Relaxed structures: Hf12TiAl3

One point defect at a time was put into Hf12TiAl3: Hf vacancy (site 5 of 5); Hf interstitial; Ar interstitial. The perfect cell has 32 atoms. Its lattice was held, and the atoms relaxed.

A neutral Hf vacancy (site 5 of 5) in Hf12TiAl3 (P4/mmm), 32-atom cell, relaxed in r2SCAN:
31
Lattice="-4.3437 4.3437 0 4.3437 4.3437 0 4.3437 0 -17.3549" pbc="T T T"
Ti 2.195 6.516 -17.338
Ti 6.493 6.516 -17.338
Hf 4.344 2.172 -15.171
Hf 2.172 4.344 -15.118
Hf 6.516 4.344 -15.118
Hf 4.344 6.516 -15.143
Al 2.151 2.172 -12.973
Al 2.193 6.516 -12.973
Hf 4.344 4.328 -12.917
Hf 0 4.359 -12.917
Hf 2.172 4.344 -10.815
Hf 6.516 4.344 -10.815
Hf 4.344 6.516 -10.822
Al 2.154 2.172 -8.684
Hf 4.344 4.323 -8.708
Hf 0 4.365 -8.708
Al 2.19 6.516 -8.684
Hf -2.172 4.344 -6.569
Hf 2.172 4.344 -6.569
Hf 0 2.172 -6.542
Hf 0 6.516 -6.526
Al 2.172 2.172 -4.387
Hf 0 4.34 -4.402
Hf 4.344 4.347 -4.402
Al 2.172 6.516 -4.387
Hf 0 2.172 -2.211
Hf -2.172 4.344 -2.201
Hf 2.172 4.344 -2.201
Hf 0 6.516 -2.205
Hf 0 0.005 -0.003
Hf 0 4.338 -0.003

A neutral Hf vacancy (site 5 of 5) in Hf12TiAl3 (P4/mmm), 32-atom cell, relaxed in PBEsol:
31
Lattice="-4.3009 4.3009 0 4.3009 4.3009 0 4.3009 0 -17.2138" pbc="T T T"
Ti 2.182 6.451 -17.192
Ti 6.419 6.451 -17.192
Hf 4.301 2.15 -15.053
Hf 2.15 4.301 -15.005
Hf 6.451 4.301 -15.005
Hf 4.301 6.451 -15.03
Al 2.138 2.15 -12.868
Al 2.163 6.451 -12.868
Hf 0 4.319 -12.818
Hf 4.301 4.283 -12.818
Hf 2.15 4.301 -10.732
Hf 6.451 4.301 -10.732
Hf 4.301 6.451 -10.735
Al 2.141 2.15 -8.62
Hf 0 4.324 -8.644
Hf 4.301 4.278 -8.644
Al 2.16 6.451 -8.62
Hf 0 2.15 -6.483
Hf -2.15 4.301 -6.512
Hf 2.15 4.301 -6.512
Hf 0 6.451 -6.473
Hf 0 4.293 -4.358
Hf 4.301 4.308 -4.358
Al 2.151 2.15 -4.345
Al 2.15 6.451 -4.345
Hf 0 2.15 -2.187
Hf -2.15 4.301 -2.174
Hf 2.15 4.301 -2.174
Hf 0 6.451 -2.178
Hf 0 0.009 -0.001
Hf 0 4.292 -0.001

A neutral Hf interstitial in Hf12TiAl3 (P4/mmm), 32-atom cell, relaxed in r2SCAN:
33
Lattice="-4.3437 4.3437 0 4.3437 4.3437 0 4.3437 0 -17.3549" pbc="T T T"
Ti 3.775 6.516 -16.983
Hf 6.673 4.125 -15.148
Hf 2.329 4.563 -15.148
Hf 4.323 2.172 -15.047
Hf 4.759 6.516 -14.73
Hf 4.493 4.332 -12.856
Hf 0.15 4.355 -12.856
Al 2.329 6.516 -12.911
Al 2.391 2.172 -12.817
Hf 4.463 2.172 -10.759
Hf 4.514 6.516 -10.78
Hf 6.655 4.328 -10.744
Hf 2.311 4.36 -10.744
Al 2.288 2.172 -8.664
Hf 0.111 4.341 -8.663
Hf 4.455 4.347 -8.663
Al 2.29 6.516 -8.669
Hf 0.082 2.172 -6.57
Hf 2.262 4.337 -6.582
Hf -2.082 4.35 -6.582
Hf 0.097 6.516 -6.579
Hf 4.398 4.325 -4.49
Hf 0.055 4.362 -4.49
Al 2.221 6.516 -4.463
Al 2.235 2.172 -4.445
Hf -0.079 2.172 -2.413
Hf 2.237 4.277 -2.355
Hf -2.107 4.411 -2.355
Hf 0.118 6.516 -2.419
Ti 1.683 2.172 -0.273
Hf 0.008 0.171 -0.051
Hf 0.008 4.173 -0.051
Hf -2.117 2.172 -0.025

A neutral Hf interstitial in Hf12TiAl3 (P4/mmm), 32-atom cell, relaxed in PBEsol:
33
Lattice="-4.3009 4.3009 0 4.3009 4.3009 0 4.3009 0 -17.2138" pbc="T T T"
Ti 3.706 6.451 -16.838
Hf 6.611 4.09 -15.008
Hf 2.31 4.512 -15.008
Hf 4.296 2.15 -14.919
Hf 4.722 6.451 -14.62
Hf 0.158 4.312 -12.763
Hf 4.459 4.29 -12.763
Al 2.313 6.451 -12.803
Al 2.377 2.15 -12.716
Hf 4.429 2.15 -10.672
Hf 2.294 4.318 -10.659
Hf 6.595 4.284 -10.659
Hf 4.473 6.451 -10.695
Al 2.269 2.15 -8.596
Hf 0.115 4.299 -8.596
Hf 4.415 4.303 -8.596
Al 2.271 6.451 -8.6
Hf 0.083 2.15 -6.513
Hf -2.061 4.31 -6.529
Hf 2.24 4.292 -6.529
Hf 0.095 6.451 -6.528
Al 2.214 2.15 -4.41
Hf 0.055 4.315 -4.447
Hf 4.356 4.286 -4.447
Al 2.191 6.451 -4.432
Hf -0.088 2.15 -2.409
Hf 0.119 6.451 -2.379
Hf 2.211 4.237 -2.332
Hf -2.089 4.365 -2.332
Ti 1.629 2.15 -0.304
Hf 0.003 0.16 -0.037
Hf -2.109 2.15 -0.029
Hf 0.003 4.141 -0.037

A neutral Ar interstitial in Hf12TiAl3 (P4/mmm), 32-atom cell, relaxed in r2SCAN:
{"group": "I4mm", "cell": {"a": 6.143, "c": 34.71}, "sites": [["Al", "2a", 0, 0, 0.1181], ["Al", "2a", 0, 0, 0.241], ["Al", "2a", 0, 0, 0.3619], ["Al", "2a", 0, 0, 0.6204], ["Al", "2a", 0, 0, 0.7408], ["Al", "2a", 0, 0, 0.8598], ["Ar", "2a", 0, 0, 0.9444], ["Hf", "4b", 0, 0.5, 0.121], ["Hf", "4b", 0, 0.5, 0.2409], ["Hf", "4b", 0, 0.5, 0.3636], ["Hf", "4b", 0, 0.5, 0.4951], ["Hf", "8c", 0.2289, 0.2289, 0.4241], ["Hf", "8c", 0.2442, 0.2442, 0.5586], ["Hf", "8c", 0.2485, 0.2485, 0.1805], ["Hf", "8c", 0.2488, 0.2488, 0.8013], ["Ti", "2a", 0, 0, 0.0091], ["Ti", "2a", 0, 0, 0.4922]]}

A neutral Ar interstitial in Hf12TiAl3 (P4/mmm), 32-atom cell, relaxed in PBEsol:
{"group": "I4mm", "cell": {"a": 6.082, "c": 34.428}, "sites": [["Al", "2a", 0, 0, 0.1183], ["Al", "2a", 0, 0, 0.2412], ["Al", "2a", 0, 0, 0.3619], ["Al", "2a", 0, 0, 0.6203], ["Al", "2a", 0, 0, 0.7408], ["Al", "2a", 0, 0, 0.8601], ["Ar", "2a", 0, 0, 0.9431], ["Hf", "4b", 0, 0.5, 0.1205], ["Hf", "4b", 0, 0.5, 0.241], ["Hf", "4b", 0, 0.5, 0.3638], ["Hf", "4b", 0, 0.5, 0.4942], ["Hf", "8c", 0.229, 0.229, 0.4244], ["Hf", "8c", 0.2447, 0.2447, 0.5585], ["Hf", "8c", 0.2486, 0.2486, 0.1806], ["Hf", "8c", 0.249, 0.249, 0.8015], ["Ti", "2a", 0, 0, 0.0073], ["Ti", "2a", 0, 0, 0.4944]]}
